Trigonal Zr2Nb3C2N3 from first principles

The starting structure is that of NbN (Fm-3m), with 2/5 of the N replaced by C and 2/5 of the Nb replaced by Zr in one ordered arrangement.

VASP relaxed the cell in r2SCAN, with PBE PAW potentials (C, N, Zr_sv, Nb_sv), a 520 eV cutoff, Gaussian smearing of 0.1 eV. A copy was also relaxed with PBEsol (VASP) and the machine-learned potential PET-OMat-S.

Computing times, on virtual CPUs of a shared Intel Xeon server
Method | k-points | One run
r2SCAN (VASP) | 11×11×11 | 2.9 min on 6 CPUs
PBEsol (VASP) | 11×11×11 | 2.2 min on 4 CPUs
PET-OMat-S | n/a | under 1 s on 1 CPU
One run is the wall time to compute the 10-atom cell from scratch, at fixed geometry with those k-points, plus any analysis of its bands, orbitals and charges, which differs between methods.

The formation energy's elemental references include diamond-cubic C. The density of states is a broadened average over interpolated bands, and can be 20% or more from the value at the Fermi level itself.

The crystal is trigonal (R3m). Its primitive cell in extended XYZ format, in Å:
10
Lattice="0.3891 -2.7445 -1.6004 -0.3891 2.7445 -1.6004 12.7381 2.7393 1.6004" pbc="T T T"
C 0.012 0.002 0
C 7.674 1.088 0
N 10.106 3.299 0
N 4.986 1.64 -1.6
N 2.692 -0.552 -1.6
Zr 8.849 2.188 -1.6
Zr 3.862 0.548 0
Nb 11.702 1.659 0
Nb 6.187 2.744 0
Nb 1.057 1.083 -1.6

Property | r2SCAN | PBEsol | PET-OMat-S
Formation energy (eV/atom) | −1.303 | −1.271 | −1.121
Volume per atom (Å³) | 11.53 | 11.25 | 11.69
Bulk modulus (GPa) | n/a | n/a | 254
Density of states at E_F (states/eV per atom) | 0.33 | 0.33 | n/a

It has no band gap in r2SCAN, and the states at the Fermi level are mainly Nb d and Zr d.

At 0 K, PET-OMat-S finds a vibration that is very soft or unstable.